Relaxed structures: CrMn2Al

The amount of Ga in CrMn2Al was varied, by putting it in place of one Al atom in cells of 32 and 16 atoms. In each cell the atoms and the lattice relaxed.

CrMn2Al (P4/mmm), spin-polarized, relaxed in r2SCAN+rVV10 (doubtful):
{"group": "P4/mmm", "cell": {"a": 3.087, "c": 5.921}, "sites": [["Al", "1d", 0.5, 0.5, 0.5], ["Cr", "1c", 0.5, 0.5, 0], ["Mn", "2g", 0, 0, 0.2424]]}

Ga substituting for Al in CrMn2Al (P4/mmm), 12.5% Ga, spin-polarized, relaxed in r2SCAN (doubtful):
{"group": "I4/mmm", "cell": {"a": 8.784, "c": 11.907}, "sites": [["Al", "2b", 0, 0, 0.5], ["Al", "4c", 0, 0.5, 0], ["Al", "8h", 0.2476, 0.2476, 0.5], ["Cr", "4d", 0, 0.5, 0.25], ["Cr", "4e", 0, 0, 0.2517], ["Cr", "8f", 0.25, 0.25, 0.25], ["Ga", "2a", 0, 0, 0], ["Mn", "16n", 0, 0.2492, 0.1273], ["Mn", "16n", 0, 0.2501, 0.3707]]}

Ga substituting for Al in CrMn2Al (P4/mmm), 12.5% Ga, spin-polarized, relaxed in PBEsol:
{"group": "I4/mmm", "cell": {"a": 7.961, "c": 11.45}, "sites": [["Al", "2b", 0, 0, 0.5], ["Al", "4c", 0, 0.5, 0], ["Al", "8h", 0.2483, 0.2483, 0.5], ["Cr", "4d", 0, 0.5, 0.25], ["Cr", "4e", 0, 0, 0.2505], ["Cr", "8f", 0.25, 0.25, 0.25], ["Ga", "2a", 0, 0, 0], ["Mn", "16n", 0, 0.2495, 0.1335], ["Mn", "16n", 0, 0.25, 0.3653]]}

Ga substituting for Al in CrMn2Al (P4/mmm), 12.5% Ga, spin-polarized, relaxed in r2SCAN+rVV10 (doubtful):
{"group": "I4/mmm", "cell": {"a": 8.729, "c": 11.845}, "sites": [["Al", "2b", 0, 0, 0.5], ["Al", "4c", 0, 0.5, 0], ["Al", "8h", 0.2476, 0.2476, 0.5], ["Cr", "4d", 0, 0.5, 0.25], ["Cr", "4e", 0, 0, 0.2515], ["Cr", "8f", 0.25, 0.25, 0.25], ["Ga", "2a", 0, 0, 0], ["Mn", "16n", 0, 0.2492, 0.1277], ["Mn", "16n", 0, 0.2501, 0.3705]]}

Ga substituting for Al in CrMn2Al (P4/mmm), 25% Ga, spin-polarized, relaxed in r2SCAN (doubtful):
{"group": "I4/mmm", "cell": {"a": 6.208, "c": 11.928}, "sites": [["Al", "2a", 0, 0, 0], ["Al", "4c", 0, 0.5, 0], ["Cr", "4d", 0, 0.5, 0.25], ["Cr", "4e", 0, 0, 0.2458], ["Ga", "2b", 0, 0, 0.5], ["Mn", "16m", 0.2485, 0.2485, 0.3717]]}

Ga substituting for Al in CrMn2Al (P4/mmm), 25% Ga, spin-polarized, relaxed in PBEsol:
{"group": "I4/mmm", "cell": {"a": 5.631, "c": 11.441}, "sites": [["Al", "2a", 0, 0, 0], ["Al", "4c", 0, 0.5, 0], ["Cr", "4d", 0, 0.5, 0.25], ["Cr", "4e", 0, 0, 0.2485], ["Ga", "2b", 0, 0, 0.5], ["Mn", "16m", 0.2495, 0.2495, 0.3659]]}

Ga substituting for Al in CrMn2Al (P4/mmm), 25% Ga, spin-polarized, relaxed in r2SCAN+rVV10 (doubtful):
{"group": "I4/mmm", "cell": {"a": 6.173, "c": 11.859}, "sites": [["Al", "2a", 0, 0, 0], ["Al", "4c", 0, 0.5, 0], ["Cr", "4d", 0, 0.5, 0.25], ["Cr", "4e", 0, 0, 0.2462], ["Ga", "2b", 0, 0, 0.5], ["Mn", "16m", 0.2485, 0.2485, 0.3715]]}
